Relaxed structures: Cu2CdGeTe4

In Cu2CdGeTe4, one Cd atom in 5 was replaced by Ti, Mo or Pb. All runs used one cell of 40 atoms, in which the atoms and the lattice relaxed.

Ti substituting for Cd in Cu2CdGeTe4 (I-42m), 1 in 5, spin-polarized, relaxed in PBEsol (doubtful):
{"group": "I-4", "cell": {"a": 13.671, "c": 11.943}, "sites": [["Cd", "8g", 0.0997, 0.6993, 0.5017], ["Cu", "2c", 0, 0.5, 0.25], ["Cu", "2d", 0, 0.5, 0.75], ["Cu", "8g", 0.0983, 0.2003, 0.2485], ["Cu", "8g", 0.0993, 0.1978, 0.7498], ["Ge", "2b", 0, 0, 0.5], ["Ge", "8g", 0.102, 0.7009, 0.0005], ["Te", "8g", 0.0425, 0.3483, 0.1377], ["Te", "8g", 0.0473, 0.8562, 0.3631], ["Te", "8g", 0.0499, 0.8531, 0.8671], ["Te", "8g", 0.0572, 0.3517, 0.641], ["Te", "8g", 0.2447, 0.7481, 0.1421], ["Ti", "2a", 0, 0, 0]]}

Ti substituting for Cd in Cu2CdGeTe4 (I-42m), 1 in 5, spin-polarized, relaxed in r2SCAN+rVV10 (doubtful: the k-mesh, or the interpolation on it, may be too coarse):
{"group": "I-4", "cell": {"a": 13.73, "c": 11.959}, "sites": [["Cd", "8g", 0.0993, 0.6996, 0.5014], ["Cu", "2c", 0, 0.5, 0.25], ["Cu", "2d", 0, 0.5, 0.75], ["Cu", "8g", 0.0987, 0.2001, 0.2485], ["Cu", "8g", 0.0993, 0.1981, 0.7508], ["Ge", "2b", 0, 0, 0.5], ["Ge", "8g", 0.1018, 0.6998, 0.001], ["Te", "8g", 0.0419, 0.348, 0.1369], ["Te", "8g", 0.0472, 0.8573, 0.3634], ["Te", "8g", 0.0516, 0.8482, 0.8675], ["Te", "8g", 0.0585, 0.3521, 0.6398], ["Te", "8g", 0.2435, 0.7475, 0.1402], ["Ti", "2a", 0, 0, 0]]}

Mo substituting for Cd in Cu2CdGeTe4 (I-42m), 1 in 5, spin-polarized, relaxed in r2SCAN:
{"group": "I-4", "cell": {"a": 13.748, "c": 12.084}, "sites": [["Cd", "8g", 0.0996, 0.6978, 0.5022], ["Cu", "2c", 0, 0.5, 0.25], ["Cu", "2d", 0, 0.5, 0.75], ["Cu", "8g", 0.097, 0.1996, 0.2483], ["Cu", "8g", 0.1002, 0.1979, 0.7501], ["Ge", "2b", 0, 0, 0.5], ["Ge", "8g", 0.1019, 0.7028, 0], ["Mo", "2a", 0, 0, 0], ["Te", "8g", 0.0408, 0.3477, 0.1364], ["Te", "8g", 0.0478, 0.8568, 0.3654], ["Te", "8g", 0.0483, 0.8563, 0.8675], ["Te", "8g", 0.0591, 0.3523, 0.6396], ["Te", "8g", 0.2444, 0.7469, 0.141]]}

Mo substituting for Cd in Cu2CdGeTe4 (I-42m), 1 in 5, spin-polarized, relaxed in PBEsol:
{"group": "I-4", "cell": {"a": 13.631, "c": 11.979}, "sites": [["Cd", "8g", 0.1, 0.698, 0.5018], ["Cu", "2c", 0, 0.5, 0.25], ["Cu", "2d", 0, 0.5, 0.75], ["Cu", "8g", 0.0974, 0.1999, 0.2486], ["Cu", "8g", 0.0996, 0.1979, 0.7499], ["Ge", "2b", 0, 0, 0.5], ["Ge", "8g", 0.1021, 0.7029, 0.9994], ["Mo", "2a", 0, 0, 0], ["Te", "8g", 0.0416, 0.348, 0.1374], ["Te", "8g", 0.0479, 0.8559, 0.3639], ["Te", "8g", 0.0481, 0.8577, 0.8666], ["Te", "8g", 0.0574, 0.3518, 0.6407], ["Te", "8g", 0.2453, 0.7476, 0.1423]]}

Mo substituting for Cd in Cu2CdGeTe4 (I-42m), 1 in 5, spin-polarized, relaxed in r2SCAN+rVV10:
{"group": "I-4", "cell": {"a": 13.673, "c": 12.014}, "sites": [["Cd", "8g", 0.0995, 0.6977, 0.5021], ["Cu", "2c", 0, 0.5, 0.25], ["Cu", "2d", 0, 0.5, 0.75], ["Cu", "8g", 0.0972, 0.1997, 0.2485], ["Cu", "8g", 0.1, 0.1979, 0.7501], ["Ge", "2b", 0, 0, 0.5], ["Ge", "8g", 0.1019, 0.703, 0.9997], ["Mo", "2a", 0, 0, 0], ["Te", "8g", 0.0408, 0.3477, 0.1365], ["Te", "8g", 0.0478, 0.8566, 0.3653], ["Te", "8g", 0.0485, 0.8561, 0.8669], ["Te", "8g", 0.0591, 0.3523, 0.6397], ["Te", "8g", 0.2445, 0.747, 0.141]]}

Pb substituting for Cd in Cu2CdGeTe4 (I-42m), 1 in 5, relaxed in r2SCAN:
{"group": "I-4", "cell": {"a": 13.941, "c": 11.98}, "sites": [["Cd", "8g", 0.1023, 0.7017, 0.4992], ["Cu", "2c", 0, 0.5, 0.25], ["Cu", "2d", 0, 0.5, 0.75], ["Cu", "8g", 0.0992, 0.2023, 0.2521], ["Cu", "8g", 0.1028, 0.2014, 0.7482], ["Ge", "2b", 0, 0, 0.5], ["Ge", "8g", 0.0991, 0.6955, 0.999], ["Pb", "2a", 0, 0, 0], ["Te", "8g", 0.0425, 0.3477, 0.1378], ["Te", "8g", 0.0472, 0.8591, 0.3618], ["Te", "8g", 0.0548, 0.3521, 0.6365], ["Te", "8g", 0.0566, 0.8288, 0.8509], ["Te", "8g", 0.2393, 0.746, 0.1361]]}

Pb substituting for Cd in Cu2CdGeTe4 (I-42m), 1 in 5, relaxed in PBEsol:
{"group": "I-4", "cell": {"a": 13.806, "c": 11.896}, "sites": [["Cd", "8g", 0.102, 0.7013, 0.4995], ["Cu", "2c", 0, 0.5, 0.25], ["Cu", "2d", 0, 0.5, 0.75], ["Cu", "8g", 0.0987, 0.2021, 0.2519], ["Cu", "8g", 0.1031, 0.2014, 0.7478], ["Ge", "2b", 0, 0, 0.5], ["Ge", "8g", 0.0993, 0.6958, 0.9994], ["Pb", "2a", 0, 0, 0], ["Te", "8g", 0.0435, 0.3481, 0.1392], ["Te", "8g", 0.0477, 0.8578, 0.361], ["Te", "8g", 0.0543, 0.352, 0.6381], ["Te", "8g", 0.0561, 0.83, 0.8491], ["Te", "8g", 0.2409, 0.7462, 0.1379]]}

Pb substituting for Cd in Cu2CdGeTe4 (I-42m), 1 in 5, relaxed in r2SCAN+rVV10:
{"group": "I-4", "cell": {"a": 13.868, "c": 11.898}, "sites": [["Cd", "8g", 0.1024, 0.7018, 0.4992], ["Cu", "2c", 0, 0.5, 0.25], ["Cu", "2d", 0, 0.5, 0.75], ["Cu", "8g", 0.099, 0.2023, 0.252], ["Cu", "8g", 0.103, 0.2015, 0.7482], ["Ge", "2b", 0, 0, 0.5], ["Ge", "8g", 0.0989, 0.6954, 0.999], ["Pb", "2a", 0, 0, 0], ["Te", "8g", 0.0428, 0.3478, 0.1381], ["Te", "8g", 0.0473, 0.859, 0.3616], ["Te", "8g", 0.0546, 0.3521, 0.6367], ["Te", "8g", 0.0566, 0.8288, 0.8504], ["Te", "8g", 0.2394, 0.7459, 0.1363]]}
